Relaxed structures: Cd3SeTe2

In Cd3SeTe2, every Cd atom was replaced by Mg, Zn or Hg. Each began in the structure of Cd3SeTe2, and the atoms and the lattice relaxed within its symmetry.

Cd3SeTe2 (Imm2), relaxed in PBEsol (VASP):
{"group": "Imm2", "cell": {"a": 4.502, "b": 13.497, "c": 6.341}, "sites": [["Cd", "2a", 0, 0, 0.0199], ["Cd", "4d", 0, 0.3412, 0.99], ["Se", "2b", 0, 0.5, 0.7467], ["Te", "4d", 0, 0.1654, 0.7517]]}

Cd3SeTe2 (Imm2), relaxed in LDA (SIESTA):
{"group": "Imm2", "cell": {"a": 4.472, "b": 13.407, "c": 6.297}, "sites": [["Cd", "2a", 0, 0, 0.0194], ["Cd", "4d", 0, 0.3411, 0.9903], ["Se", "2b", 0, 0.5, 0.7464], ["Te", "4d", 0, 0.1655, 0.7519]]}

Zn3SeTe2 (Imm2), relaxed in LDA (SIESTA):
{"group": "Imm2", "cell": {"a": 4.195, "b": 12.578, "c": 5.907}, "sites": [["Se", "2b", 0, 0.5, 0.7469], ["Te", "4d", 0, 0.1654, 0.7517], ["Zn", "2a", 0, 0, 0.0221], ["Zn", "4d", 0, 0.3424, 0.9888]]}

Hg3SeTe2 (Imm2), relaxed in PBEsol (VASP):
{"group": "Imm2", "cell": {"a": 4.53, "b": 13.58, "c": 6.371}, "sites": [["Hg", "2a", 0, 0, 0.0164], ["Hg", "4d", 0, 0.3407, 0.9914], ["Se", "2b", 0, 0.5, 0.7474], ["Te", "4d", 0, 0.1659, 0.7517]]}

Hg3SeTe2 (Imm2), held on the lattice of Cd3SeTe2, relaxed in PBEsol (VASP):
{"group": "Imm2", "cell": {"a": 4.502, "b": 13.497, "c": 6.341}, "sites": [["Hg", "2a", 0, 0, 0.0166], ["Hg", "4d", 0, 0.3408, 0.9914], ["Se", "2b", 0, 0.5, 0.7471], ["Te", "4d", 0, 0.1659, 0.7518]]}
